Relaxed structures: InVO4

Biaxial strain was applied to InVO4 in the (001) plane. Positive strain is tensile. The atoms and the rest of the lattice relaxed, so that the only stress is the imposed one.

InVO4 (P2/c), +0.8% biaxial strain in the (001) plane, relaxed in r2SCAN (VASP):
{"group": "P2/c", "cell": {"a": 4.783, "b": 5.681, "c": 4.918, "beta": 92.04}, "sites": [["In", "2e", 0, 0.1998, 0.75], ["O", "4g", 0.2515, 0.1252, 0.1116], ["O", "4g", 0.2913, 0.4035, 0.5468], ["V", "2f", 0.5, 0.3205, 0.25]]}

InVO4 (P2/c), +0.8% biaxial strain in the (001) plane, relaxed in PBEsol (VASP):
{"group": "P2/c", "cell": {"a": 4.777, "b": 5.677, "c": 4.903, "beta": 91.94}, "sites": [["In", "2e", 0, 0.1999, 0.75], ["O", "4g", 0.2509, 0.1249, 0.1128], ["O", "4g", 0.2923, 0.4045, 0.548], ["V", "2f", 0.5, 0.3204, 0.25]]}

InVO4 (P2/c), +1.6% biaxial strain in the (001) plane, relaxed in r2SCAN (VASP):
{"group": "P2/c", "cell": {"a": 4.821, "b": 5.726, "c": 4.885, "beta": 91.91}, "sites": [["In", "2e", 0, 0.2008, 0.75], ["O", "4g", 0.252, 0.1264, 0.1113], ["O", "4g", 0.2924, 0.4035, 0.5477], ["V", "2f", 0.5, 0.3198, 0.25]]}

InVO4 (P2/c), +1.6% biaxial strain in the (001) plane, relaxed in PBEsol (VASP):
{"group": "P2/c", "cell": {"a": 4.815, "b": 5.722, "c": 4.87, "beta": 91.81}, "sites": [["In", "2e", 0, 0.2008, 0.75], ["O", "4g", 0.2514, 0.1261, 0.1125], ["O", "4g", 0.2933, 0.4045, 0.5489], ["V", "2f", 0.5, 0.3198, 0.25]]}

InVO4 (P2/c), +2.4% biaxial strain in the (001) plane, relaxed in r2SCAN (VASP):
{"group": "P2/c", "cell": {"a": 4.858, "b": 5.771, "c": 4.853, "beta": 91.82}, "sites": [["In", "2e", 0, 0.2022, 0.75], ["O", "4g", 0.2525, 0.1277, 0.1108], ["O", "4g", 0.2933, 0.4035, 0.5484], ["V", "2f", 0.5, 0.3192, 0.25]]}

InVO4 (P2/c), +2.4% biaxial strain in the (001) plane, relaxed in PBEsol (VASP):
{"group": "P2/c", "cell": {"a": 4.853, "b": 5.767, "c": 4.837, "beta": 91.71}, "sites": [["In", "2e", 0, 0.202, 0.75], ["O", "4g", 0.2519, 0.1274, 0.1121], ["O", "4g", 0.2943, 0.4046, 0.5498], ["V", "2f", 0.5, 0.3192, 0.25]]}

InVO4 (P2/c), +2.4% biaxial strain in the (001) plane, other dimensions held, relaxed in r2SCAN (VASP):
{"group": "P2/c", "cell": {"a": 4.858, "b": 5.771, "c": 4.953, "beta": 92.26}, "sites": [["In", "2e", 0, 0.2024, 0.75], ["O", "4g", 0.252, 0.1297, 0.1105], ["O", "4g", 0.2942, 0.4011, 0.5467], ["V", "2f", 0.5, 0.3206, 0.25]]}

InVO4 (P2/c), +2.4% biaxial strain in the (001) plane, other dimensions held, relaxed in PBEsol (VASP):
{"group": "P2/c", "cell": {"a": 4.853, "b": 5.767, "c": 4.938, "beta": 92.17}, "sites": [["In", "2e", 0, 0.2021, 0.75], ["O", "4g", 0.2514, 0.1295, 0.1118], ["O", "4g", 0.2953, 0.402, 0.5481], ["V", "2f", 0.5, 0.3208, 0.25]]}
